Computed properties of Hf2Sn2S5Se3 (P3m1)

The starting structure is that of SnS2 (P-3m1), with 3/8 of the S replaced by Se and 1/2 of the Sn replaced by Hf in one ordered arrangement.

How was it computed?
We optimised the atoms and lattice with plane-wave HSE06+D3 in VASP, keeping the symmetry. For comparison we relaxed it with r2SCAN+D3(BJ) (VASP) and the machine-learned potential PET-OMat-S+D3(BJ).

Computing times, on virtual CPUs of a shared Intel Xeon server
Method | k-points | One run
HSE06+D3 (VASP) | 4×4×1 | 6.3 min on 8 CPUs
r2SCAN+D3(BJ) (VASP) | 8×8×1 | 4.3 min on 1 CPU
r2SCAN (VASP) | 8×8×1 | 16 min on 1 CPU
TM (VASP) | 8×8×1 | 36 min on 1 CPU
PBE0-1/3 (VASP) | 5×5×1 | 4.5 min on 16 CPUs
PET-OMat-S+D3(BJ) | n/a | under 1 s on 1 CPU
One run is the wall time to compute the 12-atom cell from scratch, at fixed geometry with those k-points, plus any analysis of its bands, orbitals and charges, which differs between methods. Semilocal runs correct the energies, forces and stresses of HSE06+D3 (VASP) for a coarse k-mesh, and a single run's time leaves them out.

The formation energy's elemental references include the S8 molecule. HSE06+D3 (VASP): In tests on layered crystals, this functional mostly had a layer's own lattice within 1%, but put the layers 2 to 3% too far apart. The HSE06+D3 k-mesh is coarse, which can put its gap about 0.05 eV off.

Where are the atoms?
The crystal is trigonal (P3m1). Its primitive cell in fractional coordinates:
a, b, c = 3.683, 3.683, 24.69 Å; α, β, γ = 90°, 90°, 120°
S 0.6667 0.3333 0.1909
S 0.6667 0.3333 0.4411
S 0.3333 0.6667 0.5575
S 0.3333 0.6667 0.8124
S 0.6667 0.3333 0.9403
Se 0.3333 0.6667 0.061
Se 0.3333 0.6667 0.3115
Se 0.6667 0.3333 0.6892
Sn 0 0 0.4992
Sn 0 0 0.7539
Hf 0 0 0.9962
Hf 0 0 0.2467

What does the calculation predict?
Method | Band gap (eV) | Formation energy (eV/atom) | Volume per atom (Å³) | Bulk modulus (GPa)
HSE06+D3 | 1.35 | n/a | 24.17 | n/a
r2SCAN+D3(BJ) | 0.90 | −1.132 | 23.70 | n/a
PET-OMat-S+D3(BJ) | n/a | −1.007 | 23.28 | 40

In HSE06+D3 the gap is indirect; the valence edge is mainly Se p and S p; the conduction edge is mainly Sn s and S p. PBE0-1/3 typically makes a semiconductor's gap 1.1 eV too wide. The hybrid PBE0-1/3 in the program VASP disagrees on the band gap, giving 2.52 eV. Local-orbital LDA in the program GPAW disagrees on the band gap, giving 0.37 eV.

What is known of its stability?
At 0 K, PET-OMat-S+D3(BJ) finds no imaginary vibration in a supercell of 48 atoms.